Relaxed structures: Co5Ni

In Co5Ni, a fraction x of the Ni atoms was replaced by Cu. Every composition used one cell of 12 atoms with 2 of these sites, and the atoms and the lattice relaxed.

Co5Ni (Pm), spin-polarized, relaxed in r2SCAN (VASP):
{"group": "Pm", "cell": {"a": 2.469, "b": 3.999, "c": 6.571, "beta": 100.82}, "sites": [["Co", "1a", 0, 0, 0.0003], ["Co", "1a", 0.3327, 0, 0.6655], ["Co", "1a", 0.6658, 0, 0.3317], ["Co", "1b", 0.1102, 0.5, 0.22], ["Co", "1b", 0.4424, 0.5, 0.8848], ["Ni", "1b", 0.7771, 0.5, 0.554]]}

Co5Ni (started in Pm), spin-polarized, relaxed in PBEsol (VASP) (doubtful: it relaxed to a cell whose proportions differ from the given one's by over 8%):
{"group": "Amm2", "cell": {"a": 3.96, "b": 2.449, "c": 12.781}, "sites": [["Co", "2a", 0, 0, 0.0003], ["Co", "2a", 0, 0, 0.3343], ["Co", "2a", 0, 0, 0.6669], ["Co", "2b", 0.5, 0, 0.5564], ["Co", "2b", 0.5, 0, 0.8905], ["Ni", "2b", 0.5, 0, 0.2227]]}

Co5Cu (Pm), spin-polarized, relaxed in r2SCAN (VASP):
{"group": "Pm", "cell": {"a": 2.477, "b": 4.037, "c": 6.593, "beta": 100.71}, "sites": [["Co", "1a", 0.3345, 0, 0.6702], ["Co", "1a", 0.664, 0, 0.3302], ["Co", "1a", 0.9998, 0, 0.0013], ["Co", "1b", 0.1078, 0.5, 0.2136], ["Co", "1b", 0.445, 0.5, 0.8887], ["Cu", "1b", 0.7771, 0.5, 0.5523]]}

Co5Cu (Pm), spin-polarized, relaxed in PBEsol (VASP) (doubtful: it relaxed to a cell whose proportions differ from the given one's by over 8%):
{"group": "Pm", "cell": {"a": 2.456, "b": 3.992, "c": 6.528, "beta": 100.83}, "sites": [["Co", "1a", 0.3349, 0, 0.6697], ["Co", "1a", 0.6649, 0, 0.3299], ["Co", "1a", 0.9998, 0, 0.9998], ["Co", "1b", 0.107, 0.5, 0.2141], ["Co", "1b", 0.4451, 0.5, 0.8903], ["Cu", "1b", 0.7765, 0.5, 0.5527]]}
